Relaxed structures: BaVAsO6

One point defect at a time was put into BaVAsO6: O vacancy; As interstitial; Li interstitial. The perfect cell has 27 atoms. Its lattice was held, and the atoms relaxed.

BaVAsO6 (P312), relaxed in r2SCAN:
{"group": "P312", "cell": {"a": 4.983, "c": 5.75}, "sites": [["As", "1f", "2/3", "1/3", 0.5], ["Ba", "1a", 0, 0, 0], ["O", "6l", 0.3993, 0.0058, 0.6829], ["V", "1d", "1/3", "2/3", 0.5]]}

A neutral O vacancy in BaVAsO6 (P312), 27-atom cell, spin-polarized, relaxed in r2SCAN:
26
Lattice="4.9833 0 5.7501 -2.4916 4.3157 5.7501 -2.4916 -4.3157 5.7501" pbc="T T T"
O -1.018 1.714 3.942
O -0.933 -1.799 3.992
Ba -0.135 0.023 5.704
O -1.456 -2.429 7.422
O 1.014 -1.662 7.402
O 1.06 1.61 7.518
O -1.605 2.561 7.522
O -1.826 0.032 7.66
O 3.15 0.047 7.675
As 0.047 -2.568 8.488
V -2.564 -1.445 8.527
V 0.04 2.709 8.498
V 2.61 -1.462 8.611
As -2.472 1.426 8.634
As 2.483 1.385 8.733
O 1.417 -2.577 9.637
O 1.528 2.645 9.639
O -1.042 -2.033 9.736
O -2.909 -0.026 9.71
O 1.909 0.056 9.744
O -0.969 1.78 9.7
Ba -4.932 0.032 11.46
Ba -0.084 -0.013 11.462
O 0.965 -1.672 13.326
O 1.007 1.548 13.359
O -2.243 0.099 13.711

A neutral O vacancy in BaVAsO6 (P312), 27-atom cell, spin-polarized, relaxed in PBEsol:
26
Lattice="4.9866 0 5.6888 -2.4933 4.3185 5.6888 -2.4933 -4.3185 5.6888" pbc="T T T"
O -1.015 1.702 3.943
O -0.972 -1.782 3.958
Ba -2.448 -4.258 5.652
Ba -0.161 -0.014 5.661
O -1.434 -2.428 7.321
O 1.052 -1.665 7.307
O 1.011 1.609 7.411
O -1.87 0.045 7.532
O 3.13 0.013 7.549
O -1.597 2.622 7.461
As 0.043 -2.586 8.373
V 0.043 2.694 8.398
V 2.6 -1.451 8.532
V -2.55 -1.445 8.506
As -2.474 1.423 8.535
As 2.512 1.402 8.616
O 1.43 -2.578 9.539
O -2.9 -0.015 9.649
O 1.914 0.03 9.626
O -0.964 1.792 9.616
O 1.5 2.645 9.551
O -1.028 -2.027 9.652
Ba -0.05 -0.027 11.353
O 0.963 -1.704 13.174
O 0.993 1.591 13.199
O -2.195 0.074 13.54

A neutral As interstitial in BaVAsO6 (P312), 27-atom cell, spin-polarized, relaxed in r2SCAN:
{"group": "R3", "cell": {"a": 8.631, "c": 17.25}, "sites": [["As", "3a", 0, 0, 0.1672], ["As", "9b", 0.0114, 0.6715, 0.1668], ["Ba", "3a", 0, 0, 0.353], ["Ba", "3a", 0, 0, 0.6697], ["Ba", "3a", 0, 0, 0.992], ["O", "9b", 0.056, 0.532, 0.7674], ["O", "9b", 0.0607, 0.5373, 0.1032], ["O", "9b", 0.0738, 0.5416, 0.4482], ["O", "9b", 0.1833, 0.7833, 0.5652], ["O", "9b", 0.205, 0.4146, 0.226], ["O", "9b", 0.2106, 0.1169, 0.225], ["V", "9b", 0.0149, 0.3347, 0.4995]]}

A neutral As interstitial in BaVAsO6 (P312), 27-atom cell, spin-polarized, relaxed in PBEsol:
{"group": "R3", "cell": {"a": 8.637, "c": 17.066}, "sites": [["As", "3a", 0, 0, 0.1554], ["As", "9b", 0.0093, 0.6714, 0.1572], ["Ba", "3a", 0, 0, 0.3428], ["Ba", "3a", 0, 0, 0.6598], ["Ba", "3a", 0, 0, 0.9803], ["O", "9b", 0.0613, 0.5335, 0.7573], ["O", "9b", 0.0615, 0.537, 0.0928], ["O", "9b", 0.0748, 0.5402, 0.4369], ["O", "9b", 0.1865, 0.7868, 0.5562], ["O", "9b", 0.204, 0.4134, 0.2173], ["O", "9b", 0.2133, 0.1154, 0.2161], ["V", "9b", 0.0146, 0.3338, 0.4901]]}

A neutral Li interstitial in BaVAsO6 (P312), 27-atom cell, spin-polarized, relaxed in r2SCAN:
{"group": "R32", "cell": {"a": 8.631, "c": 17.25}, "sites": [["As", "9e", 0, 0.6701, 0.5], ["Ba", "3a", 0, 0, 0], ["Ba", "6c", 0, 0, 0.3255], ["Li", "3b", 0, 0, 0.5], ["O", "18f", 0.0669, 0.5398, 0.438], ["O", "18f", 0.0747, 0.539, 0.7748], ["O", "18f", 0.0849, 0.5466, 0.107], ["V", "9e", 0, 0.3395, 0.5]]}

A neutral Li interstitial in BaVAsO6 (P312), 27-atom cell, spin-polarized, relaxed in PBEsol:
{"group": "R32", "cell": {"a": 8.637, "c": 17.066}, "sites": [["As", "9d", 0, 0.6701, 0], ["Ba", "3b", 0, 0, 0.5], ["Ba", "6c", 0, 0, 0.1749], ["Li", "3a", 0, 0, 0], ["O", "18f", 0.0663, 0.5382, 0.937], ["O", "18f", 0.0746, 0.5382, 0.2738], ["O", "18f", 0.085, 0.5456, 0.606], ["V", "9d", 0, 0.3391, 0]]}
